Relaxed structures: BaB2HfO6

In BaB2HfO6, every Hf atom was replaced by Ti, Zr or Sn. Each began in the structure of BaB2HfO6, and the atoms and the lattice relaxed within its symmetry.

BaB2HfO6 (R-3), relaxed in r2SCANh (VASP):
{"group": "R-3", "cell": {"a": 5.15, "c": 16.796}, "sites": [["B", "6c", 0, 0, 0.2378], ["Ba", "3a", 0, 0, 0], ["Hf", "3b", 0, 0, 0.5], ["O", "18f", 0.0323, 0.4637, 0.9061]]}

BaB2TiO6 (R-3), relaxed in r2SCANh (VASP):
{"group": "R-3", "cell": {"a": 5.03, "c": 16.387}, "sites": [["B", "6c", 0, 0, 0.2339], ["Ba", "3a", 0, 0, 0], ["O", "18f", 0.0237, 0.5573, 0.9034], ["Ti", "3b", 0, 0, 0.5]]}

BaB2TiO6 (R-3), relaxed in HSE06 (VASP):
{"group": "R-3", "cell": {"a": 5.014, "c": 16.632}, "sites": [["B", "6c", 0, 0, 0.2327], ["Ba", "3a", 0, 0, 0], ["O", "18f", 0.0239, 0.4602, 0.9023], ["Ti", "3b", 0, 0, 0.5]]}

BaB2ZrO6 (R-3), relaxed in r2SCANh (VASP):
{"group": "R-3", "cell": {"a": 5.176, "c": 16.894}, "sites": [["B", "6c", 0, 0, 0.2386], ["Ba", "3a", 0, 0, 0], ["O", "18f", 0.0344, 0.5725, 0.9067], ["Zr", "3b", 0, 0, 0.5]]}

BaB2ZrO6 (R-3), relaxed in HSE06 (VASP):
{"group": "R-3", "cell": {"a": 5.161, "c": 17.147}, "sites": [["B", "6c", 0, 0, 0.2374], ["Ba", "3a", 0, 0, 0], ["O", "18f", 0.0347, 0.457, 0.9056], ["Zr", "3b", 0, 0, 0.5]]}

BaB2SnO6 (R-3), relaxed in r2SCANh (VASP):
{"group": "R-3", "cell": {"a": 5.037, "c": 17.533}, "sites": [["B", "6c", 0, 0, 0.2318], ["Ba", "3a", 0, 0, 0], ["O", "18f", 0.0332, 0.5982, 0.9023], ["Sn", "3b", 0, 0, 0.5]]}

BaB2SnO6 (R-3), relaxed in HSE06 (VASP):
{"group": "R-3", "cell": {"a": 5.032, "c": 17.676}, "sites": [["B", "6c", 0, 0, 0.2314], ["Ba", "3a", 0, 0, 0], ["O", "18f", 0.0336, 0.6007, 0.9019], ["Sn", "3b", 0, 0, 0.5]]}

BaB2TiO6 (R-3), held on the lattice of BaB2HfO6, relaxed in r2SCAN (our DFT code):
{"group": "R-3", "cell": {"a": 5.164, "c": 16.908}, "sites": [["B", "6c", 0, 0, 0.2315], ["Ba", "3a", 0, 0, 0], ["O", "18f", 0.0268, 0.5484, 0.9011], ["Ti", "3b", 0, 0, 0.5]]}

BaB2TiO6 (R-3), held on the lattice of BaB2HfO6, relaxed in PBEsol (our DFT code):
{"group": "R-3", "cell": {"a": 5.145, "c": 16.844}, "sites": [["B", "6c", 0, 0, 0.2317], ["Ba", "3a", 0, 0, 0], ["O", "18f", 0.0261, 0.4701, 0.9012], ["Ti", "3b", 0, 0, 0.5]]}

BaB2TiO6 (R-3), held on the lattice of BaB2HfO6, relaxed in r2SCANh (VASP):
{"group": "R-3", "cell": {"a": 5.15, "c": 16.794}, "sites": [["B", "6c", 0, 0, 0.2318], ["Ba", "3a", 0, 0, 0], ["O", "18f", 0.0263, 0.5481, 0.9013], ["Ti", "3b", 0, 0, 0.5]]}

BaB2TiO6 (R-3), held on the lattice of BaB2HfO6, relaxed in HSE06 (VASP):
{"group": "R-3", "cell": {"a": 5.139, "c": 17.068}, "sites": [["B", "6c", 0, 0, 0.2306], ["Ba", "3a", 0, 0, 0], ["O", "18f", 0.0263, 0.4735, 0.9002], ["Ti", "3b", 0, 0, 0.5]]}
